Relaxed structures: Zr

In pure Zr, every Zr atom was replaced by Ni, Pd or Pt. Each began in the structure of Zr, and the atoms and the lattice relaxed within its symmetry.

Zr (Fm-3m), relaxed in PBE (VASP):
{"group": "Fm-3m", "cell": {"a": 4.528}, "sites": [["Zr", "4a", 0, 0, 0]]}
